Orthorhombic Na3NbSe2Te2 from first principles

Na3NbSe2Te2 was modelled from K3NbSe2Te2 (Fmm2) by replacing K by Na.

We optimised the atoms and lattice with plane-wave HSE06 in our DFT code, keeping the symmetry. For comparison we relaxed it with r2SCAN (our DFT code), r2SCAN+rVV10+SOC (our DFT code) and the machine-learned potential PET-OMat-S.

Computing times, on virtual CPUs of a shared AMD EPYC server
Method | k-points | One run
HSE06 (our DFT code) | 4×4×4 | 79 s on 2 CPUs
r2SCAN (our DFT code) | 4×4×4 | 64 s on 1 CPU
r2SCAN+rVV10+SOC (our DFT code) | 4×4×4 | 50 s on 2 CPUs
TM (VASP) | 4×4×4 | not given
HISS (our DFT code) | 3×3×3 | 92 s on 1 CPU
PET-OMat-S | n/a | under 1 s on 1 CPU
PBEsol+DMFT (w2dynamics) | 6×6×6 | not given
One run is the wall time to compute the 8-atom cell from scratch, at fixed geometry with those k-points, plus any analysis of its bands, orbitals and charges, which differs between methods. Semilocal runs correct the energies, forces and stresses of HISS (our DFT code) for a coarse k-mesh, and a single run's time leaves them out. DMFT's k-points and times are for primitive cells, which can have fewer atoms, and one run covers its bands and all the iterations of its loop.

Orthorhombic, Fmm2 (No. 42), with a = 10.175 Å, b = 11.705 Å, c = 7.955 Å
Na 4a (0, 0, 0.998), 8b (1/4, 1/4, 0.085)
Se 8d (0.3116, 0, 0.188)
Nb 4a (0, 0, 0.514)
Te 8c (0, 0.1899, 0.331)

At 0 K, PET-OMat-S finds it unstable, with imaginary vibration in a supercell of 64 atoms (down to 27i cm⁻¹).

Property | HSE06 | r2SCAN | r2SCAN+rVV10+SOC | PET-OMat-S
Band gap (eV) | 1.44 | 1.06 | 0.93 | n/a
Formation energy (eV/atom) | −0.915 | −0.981 | −0.952 | −0.805
Volume per atom (Å³) | 29.61 | 29.53 | 28.63 | 30.01
Bulk modulus (GPa) | n/a | n/a | n/a | 17
Harmonic-mean electron mass (m_e) | 0.961 | 1.023 | 1.001 | n/a
Harmonic-mean hole mass (m_e) | 0.49 | 0.52 | 0.50 | n/a

In HSE06 the gap is direct. PBEsol+D3(BJ) in our DFT code disagrees on the volume per atom, giving 25.80 Å³. Dynamical mean-field theory (PBEsol+DMFT in w2dynamics; U = 3 eV and J = 0.48 eV on Nb d; a static U of 3 eV on Se p and 2 eV on Te p) describes the paramagnet at 600 K. Such results depend on U and J, and a gap is typically 0.6 eV off. The paramagnet is an insulator, whose states are 4% Nb d just below the gap and 63% just above. It has a gap of about 0.9 eV and no large unscreened d moment.